Computed properties of W3Mo5N8 (P-3m1)

W3Mo5N8 was built from W3Mo5N8 (Cm; itself made from MoN by substitution) by rearranging the Mo and W atoms into a pattern of space group P-3m1.

How was it computed?
Structure relaxed by r2SCAN in the program VASP. Relaxed separately: PBE (Quantum ESPRESSO).

Computing times, on virtual CPUs of a shared server
Method | k-points | One run
r2SCAN (VASP) | 7×7×6 | not given
r2SCAN (GPAW) | 7×7×6 | not given
PBE (Quantum ESPRESSO) | 7×7×6 | 3 min on 8 CPUs
TPSS (Quantum ESPRESSO) | 7×7×6 | 6.6 min on 16 CPUs
One run is the wall time to compute the 16-atom cell from scratch, at fixed geometry with those k-points, plus any analysis of its bands, orbitals and charges, which differs between methods.

A machine-learned potential finds that this structure, once disturbed, distorts and gains at least 10 meV per atom. The density of states is a broadened average over interpolated bands, and can be 20% or more from the value at the Fermi level itself.

Where are the atoms?
The crystal is trigonal (P-3m1). Its primitive cell in POSCAR format:
W3Mo5N8
1.0
4.9294 -2.8461 -0.0024
4.9295 2.8459 -0.0024
0.0028 0 5.7284
N Mo W
8 5 3
Direct
0.8383 0.33 0.2626
0.1693 0.1646 0.759
0.6705 0.1622 0.7601
0.3347 0.8337 0.2626
0.8359 0.8312 0.2636
0.1668 0.6658 0.7601
0.6705 0.6658 0.7601
0.3347 0.33 0.2626
0.5026 0.4979 0.0113
0.0026 0.4979 0.0113
0.5026 0.4979 0.5113
0.5026 0.9979 0.0113
0.0026 0.9979 0.0113
0.0026 0.9979 0.5113
0.5026 0.9979 0.5113
0.0026 0.4979 0.5113

What does the calculation predict?
Property | r2SCAN | PBE
Formation energy (eV/atom) | −0.426 | −0.339
Volume per atom (Å³) | 10.05 | 10.11
Density of states within 0.4 eV of E_F (states/eV per atom) | 0.43 | 0.45

It has no band gap in r2SCAN, and the states at the Fermi level are mainly Mo d and W d.

What is known of its stability?
At 0 K, the machine-learned potential PET-OMAD-S finds it unstable, with imaginary vibration at the zone centre (down to 150i cm⁻¹). In r2SCAN another ordering, of space group Cm, lies 30 meV/atom lower.